Ca5MgTe6 (C2/m)

This crystal was built from Ca5MgS6 (C2/m) by replacing S by Te.

Method
VASP relaxed the cell in r2SCAN, with PBE PAW potentials (Mg, Ca_sv, Te), a 450 eV cutoff, Gaussian smearing of 0.02 eV. That geometry also served for the hybrid HSE06 (VASP). A copy was also relaxed with PBEsol (VASP) and the machine-learned potential SevenNet-l3i5.

Computing times, on virtual CPUs of a shared Intel Xeon server
Method | k-points | One run
r2SCAN (VASP) | 4×4×4 | 3.9 min on 4 CPUs
PBEsol (VASP) | 4×4×4 | 5.2 min on 1 CPU
r2SCAN+D3(BJ) (VASP) | 4×4×4 | 9.2 min on 2 CPUs
PBE0 (VASP) | 3×3×2 | 3.4 min on 16 CPUs
HSE06 (VASP) | 3×3×3 | 5.8 min on 16 CPUs
SevenNet-l3i5 | n/a | under 1 s on 1 CPU
One run is the wall time to compute the 12-atom cell from scratch, at fixed geometry with those k-points, plus any analysis of its bands, orbitals and charges, which differs between methods. Semilocal runs correct the energies, forces and stresses of HSE06 (VASP) for a coarse k-mesh, and a single run's time leaves them out.

Spin-orbit coupling is left out of the properties listed below, though the crystal holds Te. The HSE06 k-mesh is coarse, which can put its gap about 0.05 eV off.

Structure
data_Ca5MgTe6
_symmetry_space_group_name_H-M 'C2/m'
_symmetry_Int_Tables_number 12
_cell_length_a 7.742
_cell_length_b 13.411
_cell_length_c 7.74
_cell_angle_alpha 90
_cell_angle_beta 109.49
_cell_angle_gamma 90
loop_
_atom_site_label
_atom_site_fract_x
_atom_site_fract_y
_atom_site_fract_z
Mg1 0 0.5 0.5
Te1 0.7403 0 0.2567
Te2 0.2577 0.1614 0.2566
Ca1 0 0 0
Ca2 0 0.3309 0
Ca3 0 0.1659 0.5

Ca has 6 Te at 3.16 to 3.26 Å; Mg has 6 Te at 3.06 Å.

Stability
At 0 K, SevenNet-l3i5 finds no imaginary vibration at the zone centre.

Properties
Property | r2SCAN | HSE06 | PBEsol | SevenNet-l3i5
Band gap (eV) | 2.05 | 2.43 | 1.45 | n/a
Formation energy (eV/atom) | −1.750 | n/a | −1.502 | −1.496
Volume per atom (Å³) | 31.57 | n/a | 30.36 | 31.82
Bulk modulus (GPa) | n/a | n/a | n/a | 36
Harmonic-mean hole mass (m_e) | 0.35 | 0.33 | 0.30 | n/a

In r2SCAN the gap is indirect; the valence edge is mainly Te p; the conduction edge is mainly Ca d. PBE0 typically makes a semiconductor's gap 0.5 eV too wide. The hybrid PBE0 in the program VASP disagrees on the band gap, giving 3.06 eV.